Relaxed structures: NbSn2S6

One point defect at a time was put into a sheet of NbSn2S6: S vacancy (next to 1 Nb and 2 Sn); S-on-Sn antisite. The perfect cell has 27 atoms. Its lattice was held, and the atoms relaxed.

A sheet of NbSn2S6, relaxed in PBEsol:
27
Lattice="-5.2929 -9.643 0 10.5857 0 0 0 0 16.0482" pbc="T T F"
S -1.764 -5.319 6.518
S 1.764 -5.319 6.518
S 5.293 -5.319 6.518
S -3.529 -8.629 6.59
S 0 -8.629 6.59
S 3.529 -8.629 6.59
S 0 -2.021 6.631
S 3.529 -2.021 6.631
S 7.057 -2.021 6.631
Sn 0 -6.416 7.974
Sn 3.529 -6.416 7.974
Sn 7.057 -6.416 7.974
Nb 0 0 8.024
Nb 3.529 0 8.024
Nb 7.057 0 8.024
Sn -1.764 -3.227 8.074
Sn 1.764 -3.227 8.074
Sn 5.293 -3.227 8.074
S -1.764 -7.622 9.417
S 1.764 -7.622 9.417
S 5.293 -7.622 9.417
S 0 -4.324 9.531
S 3.529 -4.324 9.531
S 7.057 -4.324 9.531
S 1.764 -1.014 9.458
S 5.293 -1.014 9.458
S 8.821 -1.014 9.458

A neutral S vacancy (next to 1 Nb and 2 Sn) in a sheet of NbSn2S6, 27-atom cell, relaxed in PBEsol:
26
Lattice="-5.2929 -9.643 0 10.5857 0 0 0 0 16.0482" pbc="T T F"
S -3.529 -8.604 6.535
S -1.812 -5.453 6.472
S 5.341 -5.453 6.472
S 0.131 -8.627 6.608
S 3.397 -8.627 6.608
S 1.764 -5.334 6.624
S -0.007 -2.017 6.602
S 3.536 -2.017 6.602
Nb 3.568 -0.036 7.827
Nb 10.546 -0.036 7.827
Sn -0.076 -6.363 8.011
Sn 3.605 -6.363 8.011
Sn 5.474 -3.31 8.001
Sn 8.64 -3.31 8.001
Sn -3.529 -6.495 8.073
Sn 1.764 -3.174 8.182
Nb 1.764 -9.347 8.344
S 5.329 -0.992 9.342
S 8.786 -0.992 9.342
S -1.742 -7.674 9.416
S 5.27 -7.674 9.416
S 1.764 -0.913 9.392
S -0.103 -4.262 9.51
S 3.631 -4.262 9.51
S 1.764 -7.467 9.628
S 7.057 -4.544 9.674

A neutral S vacancy (next to 1 Nb and 2 Sn) in a sheet of NbSn2S6, 27-atom cell, relaxed in r2SCAN:
26
Lattice="-5.3552 -9.6896 0 10.7105 0 0 0 0 16.0482" pbc="T T F"
S -1.827 -5.495 6.462
S 5.398 -5.495 6.462
S -3.57 -8.651 6.582
S 0.132 -8.695 6.648
S 3.438 -8.695 6.648
S 1.785 -5.387 6.601
S -0.002 -1.998 6.591
S 3.572 -1.998 6.591
Nb -0.028 -0.051 7.888
Nb 3.598 -0.051 7.888
Sn -0.08 -6.4 7.982
Sn 3.65 -6.4 7.982
Sn 5.546 -3.321 7.971
Sn 8.735 -3.321 7.971
Sn -3.57 -6.522 8.059
Sn 1.785 -3.195 8.123
Nb 1.785 -9.39 8.399
S -1.759 -7.659 9.414
S 5.329 -7.659 9.414
S 1.785 -0.969 9.43
S 5.397 -1.006 9.379
S 8.884 -1.006 9.379
S -0.089 -4.276 9.45
S 3.659 -4.276 9.45
S 1.785 -7.471 9.631
S 7.14 -4.554 9.637

A neutral S-on-Sn antisite in a sheet of NbSn2S6, 27-atom cell, relaxed in PBEsol:
27
Lattice="-5.2929 -9.643 0 10.5857 0 0 0 0 16.0482" pbc="T T F"
S -3.577 -8.677 6.547
S 3.577 -8.677 6.547
S 0 -8.519 6.472
S 5.293 -5.478 6.478
S -1.728 -5.284 6.55
S 1.728 -5.284 6.55
S 0 -1.995 6.632
S 3.629 -2.093 6.691
S 6.957 -2.093 6.691
Nb 3.611 -0.068 7.768
Nb 6.975 -0.068 7.768
Sn -3.532 -6.475 7.865
Sn 3.532 -6.475 7.865
Sn 1.766 -3.173 8.039
Sn 8.82 -3.173 8.039
Sn 0 -6.379 8.095
Nb 5.293 -9.621 8.174
S 5.293 -3.436 8.685
S -1.823 -7.619 9.355
S 1.823 -7.619 9.355
S 1.839 -0.997 9.413
S 8.747 -0.997 9.413
S 5.293 -0.551 9.431
S 5.293 -7.628 9.453
S 0 -4.292 9.576
S 3.672 -4.344 9.599
S 6.913 -4.344 9.599
